Computed properties of AlGa3B2P6 (Pm)

AlGa3B2P6 was built from Ga2BP3 (Pm; itself made from GaP by substitution) by replacing 25% of the Ga by Al in an ordered pattern.

How was it computed?
The geometry is from PBE (VASP, 520 eV cutoff) under symmetry constraints. Single-point runs followed with the hybrid HSE06@PBE (GPAW). Values from the machine-learned potential SevenNet-0+D3(BJ) follow a separate relaxation.

Computing times, on virtual CPUs of a shared server
Method | k-points | One run
PBE (VASP) | 4×7×3 | not given
HSE06@PBE (GPAW) | 2×4×2 | 78 s on 2 CPUs
SevenNet-0+D3(BJ) | n/a | under 1 s on 1 CPU
One run is the wall time to compute the 12-atom cell from scratch, at fixed geometry with those k-points, plus any analysis of its bands, orbitals and charges, which differs between methods.

The formation energy's elemental references include orthorhombic P. In PBE, the conduction edge lies off the points of symmetry and was only roughly located, which at times puts the electron mass 10% or more off.

Where are the atoms?
The crystal is monoclinic (Pm). Its primitive cell in POSCAR format:
AlGa3B2P6
1.0
-6.4213 0 -0.0719
0 -3.6372 0
0.1018 0 8.9961
B P Al Ga
2 6 1 3
Direct
0.0138 0 0.0011
0.3212 0 0.3291
0.5007 0.5 0.7579
0.008 0 0.7754
0.1845 0.5 0.4049
0.3049 0 0.1035
0.6276 0 0.3996
0.8684 0.5 0.0621
0.5018 0.5 0.0144
0.6713 0 0.6656
0.8301 0.5 0.3198
0.1677 0.5 0.6665

What is known of its stability?
At 0 K, SevenNet-0+D3(BJ) finds no imaginary vibration in a supercell of 48 atoms.

What does the calculation predict?
Property | Method and value
Band gap (eV) | PBE gives 0.84, HSE06@PBE gives 1.59
Formation energy (eV/atom) | PBE gives −0.259, SevenNet-0+D3(BJ) gives −0.281
Volume per atom (Å³) | PBE gives 17.51, SevenNet-0+D3(BJ) gives 16.84
Bulk modulus (GPa) | SevenNet-0+D3(BJ) gives 94
Harmonic-mean electron mass (m_e) | PBE gives 0.493
Harmonic-mean hole mass (m_e) | PBE gives 0.25

In PBE the gap is nearly direct; the valence edge is mainly P p; the conduction edge is mainly B p and P s.